Crystal record: Be2GeSiAs4 (Ama2)

Be2GeSiAs4 was modelled from Be2GeSiAs4 (I-4) by rearranging the Be and Si atoms into a pattern of space group Ama2.

Structure relaxed by HSE06 in the program VASP. Relaxed separately: r2SCAN (VASP), the machine-learned potential PET-OMAD-S and PBEsol (GPAW).

Computing times, on virtual CPUs of a shared Intel Xeon server
Method | k-points | One run
HSE06 (VASP) | 3×3×2 | not given
PBEsol (GPAW) | 5×5×4 | 96 s on 2 CPUs
r2SCAN (VASP) | 5×5×4 | not given
PET-OMAD-S | n/a | under 1 s on 1 CPU
One run is the wall time to compute the 16-atom cell from scratch, at fixed geometry with those k-points, plus any analysis of its bands, orbitals and charges, which differs between methods. Semilocal runs correct the energies, forces and stresses of HSE06 (VASP) for a coarse k-mesh, and a single run's time leaves them out.

The HSE06 k-mesh is coarse, which can put its gap about 0.05 eV off.

The crystal is orthorhombic, Ama2 (No. 40), with a = 7.576 Å, b = 7.575 Å, c = 10.732 Å. Its sites are Be 4b (3/4, 0.235, 0.2502), 4a (0, 0, 0.0075); Si 4a (0, 0, 0.4936); Ge 4b (1/4, 0.231, 0.2494); As 4b (3/4, 0.017, 0.1138), 4b (1/4, 0.012, 0.6310), 8c (0.014, 0.237, 0.8773). Be has 4 As at 2.21 to 2.30 Å; Si has 4 As at 2.35 to 2.40 Å; Ge has 4 As at 2.38 to 2.48 Å.

Band gap (eV): HSE06 gives 0.91, r2SCAN gives 0.52, PBEsol gives 0.19
Formation energy (eV/atom): HSE06 gives −0.255, r2SCAN gives −0.238, PET-OMAD-S gives −0.157, PBEsol gives −0.151
Volume per atom (Å³): HSE06 gives 19.24, r2SCAN gives 19.41, PET-OMAD-S gives 19.19, PBEsol gives 19.29
Bulk modulus (GPa): PET-OMAD-S gives 72
Harmonic-mean hole mass (m_e): r2SCAN gives 0.22

In HSE06 the gap is direct in this ordered cell; the valence edge is mainly As p; the conduction edge is mainly Si s and As s.

At 0 K, PET-OMAD-S finds no imaginary vibration in a supercell of 64 atoms. In HSE06 another ordering, of space group I-4, lies 37 meV/atom lower.